Relaxed structures: NbPd3

In NbPd3, one Nb atom in 9 was replaced by Hf or Ta. All runs used one cell of 36 atoms, in which the atoms and the lattice relaxed.

NbPd3 (I4/mmm), relaxed in r2SCAN+SOC:
{"group": "I4/mmm", "cell": {"a": 3.901, "c": 8.025}, "sites": [["Nb", "2a", 0, 0, 0], ["Pd", "2b", 0, 0, 0.5], ["Pd", "4d", 0, 0.5, 0.25]]}

NbPd3 (I4/mmm), relaxed in HSE12s:
{"group": "I4/mmm", "cell": {"a": 3.881, "c": 7.992}, "sites": [["Nb", "2a", 0, 0, 0], ["Pd", "2b", 0, 0, 0.5], ["Pd", "4d", 0, 0.5, 0.25]]}

Hf substituting for Nb in NbPd3 (I4/mmm), 1 in 9, relaxed in r2SCAN:
{"group": "I4/mmm", "cell": {"a": 11.726, "c": 8.029}, "sites": [["Hf", "2a", 0, 0, 0], ["Nb", "8h", 0.1669, 0.1669, 0.5], ["Nb", "8i", 0, 0.3329, 0], ["Pd", "2b", 0, 0, 0.5], ["Pd", "4d", 0, 0.5, 0.25], ["Pd", "8h", 0.1679, 0.1679, 0], ["Pd", "8j", 0, 0.3348, 0.5], ["Pd", "16k", 0.1667, 0.3333, 0.25], ["Pd", "16n", 0, 0.1678, 0.2524]]}

Hf substituting for Nb in NbPd3 (I4/mmm), 1 in 9, relaxed in PBEsol:
{"group": "I4/mmm", "cell": {"a": 11.653, "c": 7.972}, "sites": [["Hf", "2a", 0, 0, 0], ["Nb", "8h", 0.1669, 0.1669, 0.5], ["Nb", "8i", 0, 0.3329, 0], ["Pd", "2b", 0, 0, 0.5], ["Pd", "4d", 0, 0.5, 0.25], ["Pd", "8h", 0.1681, 0.1681, 0], ["Pd", "8j", 0, 0.3347, 0.5], ["Pd", "16k", 0.1667, 0.3333, 0.25], ["Pd", "16n", 0, 0.1678, 0.2524]]}

Hf substituting for Nb in NbPd3 (I4/mmm), 1 in 9, relaxed in r2SCAN+SOC:
{"group": "I4/mmm", "cell": {"a": 11.728, "c": 8.026}, "sites": [["Hf", "2a", 0, 0, 0], ["Nb", "8h", 0.1669, 0.1669, 0.5], ["Nb", "8i", 0, 0.3329, 0], ["Pd", "2b", 0, 0, 0.5], ["Pd", "4d", 0, 0.5, 0.25], ["Pd", "8h", 0.1679, 0.1679, 0], ["Pd", "8j", 0, 0.3348, 0.5], ["Pd", "16k", 0.1667, 0.3333, 0.25], ["Pd", "16n", 0, 0.1678, 0.2524]]}

Hf substituting for Nb in NbPd3 (I4/mmm), 1 in 9, relaxed in HSE06:
{"group": "I4/mmm", "cell": {"a": 11.687, "c": 8.015}, "sites": [["Hf", "2a", 0, 0, 0], ["Nb", "8h", 0.1669, 0.1669, 0.5], ["Nb", "8i", 0, 0.333, 0], ["Pd", "2b", 0, 0, 0.5], ["Pd", "4d", 0, 0.5, 0.25], ["Pd", "8h", 0.1682, 0.1682, 0], ["Pd", "8j", 0, 0.3352, 0.5], ["Pd", "16k", 0.1667, 0.3333, 0.25], ["Pd", "16n", 0, 0.168, 0.2528]]}

Hf substituting for Nb in NbPd3 (I4/mmm), 1 in 9, relaxed in HSE12s:
{"group": "I4/mmm", "cell": {"a": 11.671, "c": 8.0}, "sites": [["Hf", "2a", 0, 0, 0], ["Nb", "8h", 0.1669, 0.1669, 0.5], ["Nb", "8i", 0, 0.333, 0], ["Pd", "2b", 0, 0, 0.5], ["Pd", "4d", 0, 0.5, 0.25], ["Pd", "8h", 0.1681, 0.1681, 0], ["Pd", "8j", 0, 0.3352, 0.5], ["Pd", "16k", 0.1667, 0.3333, 0.25], ["Pd", "16n", 0, 0.1681, 0.2529]]}

Ta substituting for Nb in NbPd3 (I4/mmm), 1 in 9, relaxed in r2SCAN:
{"group": "I4/mmm", "cell": {"a": 11.701, "c": 8.023}, "sites": [["Nb", "8h", 0.1667, 0.1667, 0.5], ["Nb", "8i", 0, 0.3335, 0], ["Pd", "2b", 0, 0, 0.5], ["Pd", "4d", 0, 0.5, 0.25], ["Pd", "8h", 0.1663, 0.1663, 0], ["Pd", "8j", 0, 0.333, 0.5], ["Pd", "16k", 0.1667, 0.3333, 0.25], ["Pd", "16n", 0, 0.1664, 0.2493], ["Ta", "2a", 0, 0, 0]]}

Ta substituting for Nb in NbPd3 (I4/mmm), 1 in 9, relaxed in PBEsol:
{"group": "I4/mmm", "cell": {"a": 11.63, "c": 7.965}, "sites": [["Nb", "8h", 0.1667, 0.1667, 0.5], ["Nb", "8i", 0, 0.3335, 0], ["Pd", "2b", 0, 0, 0.5], ["Pd", "4d", 0, 0.5, 0.25], ["Pd", "8h", 0.1665, 0.1665, 0], ["Pd", "8j", 0, 0.3331, 0.5], ["Pd", "16k", 0.1667, 0.3333, 0.25], ["Pd", "16n", 0, 0.1665, 0.2494], ["Ta", "2a", 0, 0, 0]]}

Ta substituting for Nb in NbPd3 (I4/mmm), 1 in 9, relaxed in r2SCAN+SOC:
{"group": "I4/mmm", "cell": {"a": 11.702, "c": 8.023}, "sites": [["Nb", "8h", 0.1667, 0.1667, 0.5], ["Nb", "8i", 0, 0.3335, 0], ["Pd", "2b", 0, 0, 0.5], ["Pd", "4d", 0, 0.5, 0.25], ["Pd", "8h", 0.1663, 0.1663, 0], ["Pd", "8j", 0, 0.333, 0.5], ["Pd", "16k", 0.1667, 0.3333, 0.25], ["Pd", "16n", 0, 0.1664, 0.2492], ["Ta", "2a", 0, 0, 0]]}

Ta substituting for Nb in NbPd3 (I4/mmm), 1 in 9, relaxed in HSE06:
{"group": "I4/mmm", "cell": {"a": 11.661, "c": 8.005}, "sites": [["Nb", "8h", 0.1667, 0.1667, 0.5], ["Nb", "8i", 0, 0.3335, 0], ["Pd", "2b", 0, 0, 0.5], ["Pd", "4d", 0, 0.5, 0.25], ["Pd", "8h", 0.1664, 0.1664, 0], ["Pd", "8j", 0, 0.3331, 0.5], ["Pd", "16k", 0.1667, 0.3333, 0.25], ["Pd", "16n", 0, 0.1665, 0.2495], ["Ta", "2a", 0, 0, 0]]}

Ta substituting for Nb in NbPd3 (I4/mmm), 1 in 9, relaxed in HSE12s:
{"group": "I4/mmm", "cell": {"a": 11.643, "c": 7.991}, "sites": [["Nb", "8h", 0.1667, 0.1667, 0.5], ["Nb", "8i", 0, 0.3335, 0], ["Pd", "2b", 0, 0, 0.5], ["Pd", "4d", 0, 0.5, 0.25], ["Pd", "8h", 0.1664, 0.1664, 0], ["Pd", "8j", 0, 0.3331, 0.5], ["Pd", "16k", 0.1667, 0.3333, 0.25], ["Pd", "16n", 0, 0.1665, 0.2495], ["Ta", "2a", 0, 0, 0]]}
